Monoclinic MnCdZn2O4 from first principles

MnCdZn2O4 was modelled from MgCdZn2O4 (Pm; itself made from CdZnO2 by substitution) by replacing Mg by Mn.

Method
We optimised the atoms and lattice with plane-wave PBE in VASP, keeping the symmetry. For comparison we relaxed it with the machine-learned potential MACE-MPA-0.

Computing times, on virtual CPUs of a shared server
Method | k-points | One run
PBE (VASP) | 7×11×7 | 3.4 min on 8 CPUs
MACE-MPA-0 | n/a | under 1 s on 1 CPU
One run is the wall time to compute the 8-atom cell from scratch, at fixed geometry with those k-points, plus any analysis of its bands, orbitals and charges, which differs between methods.

The density of states is a broadened average over interpolated bands, and can be 20% or more from the value at the Fermi level itself. PBE often misses the gap of magnetic compounds like this one. The formation energy's elemental references include antiferromagnetic fcc Mn. The spins were started parallel, and another order may lie lower.

Structure
The crystal is monoclinic (Pm). Its primitive cell in POSCAR format:
MnCdZn2O4
1.0
5.5411 0 0.0175
0 3.3768 0
0.019 0 5.8636
O Mn Zn Cd
4 1 2 1
Direct
0.1242 0 0.3308
0.6373 0 0.027
0.0882 0.5 0.8289
0.6388 0.5 0.4768
0.495 0 0.3423
0.9953 0 0.0031
0.0012 0.5 0.4927
0.492 0.5 0.8317

Properties
Property | PBE | MACE-MPA-0
Formation energy (eV/atom) | −1.286 | n/a
Spin moment per atom (μB) | 0.61 | n/a
Volume per atom (Å³) | 13.71 | 13.91
Bulk modulus (GPa) | n/a | 114
Density of states at E_F (states/eV per atom) | 0.12 | n/a

It has no band gap in PBE, and the states at the Fermi level are mainly Mn d and O p.

Stability
At 0 K, MACE-MPA-0 finds no imaginary vibration in a supercell of 16 atoms.